Relaxed structures: InN

In InN, one In atom in 16 was replaced by Ge, Sn or Pb. All runs used one cell of 32 atoms, in which the atoms and the lattice relaxed.

Ge substituting for In in InN (F-43m), 1 in 16, relaxed in PBE (Quantum ESPRESSO):
{"group": "I-43m", "cell": {"a": 10.013}, "sites": [["Ge", "2a", 0, 0, 0], ["In", "6b", 0, 0, 0.5], ["In", "24g", 0.0016, 0.2478, 0.7522], ["N", "8c", 0.1113, 0.1113, 0.1113], ["N", "24g", 0.1242, 0.3732, 0.3732]]}

Sn substituting for In in InN (F-43m), 1 in 16, relaxed in PBE (Quantum ESPRESSO):
{"group": "I-43m", "cell": {"a": 10.078}, "sites": [["In", "6b", 0, 0, 0.5], ["In", "24g", 0.0015, 0.2505, 0.7495], ["N", "8c", 0.1212, 0.1212, 0.1212], ["N", "24g", 0.1248, 0.3745, 0.3745], ["Sn", "2a", 0, 0, 0]]}

Pb substituting for In in InN (F-43m), 1 in 16, relaxed in PBE (Quantum ESPRESSO):
{"group": "I-43m", "cell": {"a": 10.111}, "sites": [["In", "6b", 0, 0, 0.5], ["In", "24g", 0.0015, 0.2518, 0.7482], ["N", "8c", 0.1279, 0.1279, 0.1279], ["N", "24g", 0.1247, 0.1247, 0.625], ["Pb", "2a", 0, 0, 0]]}
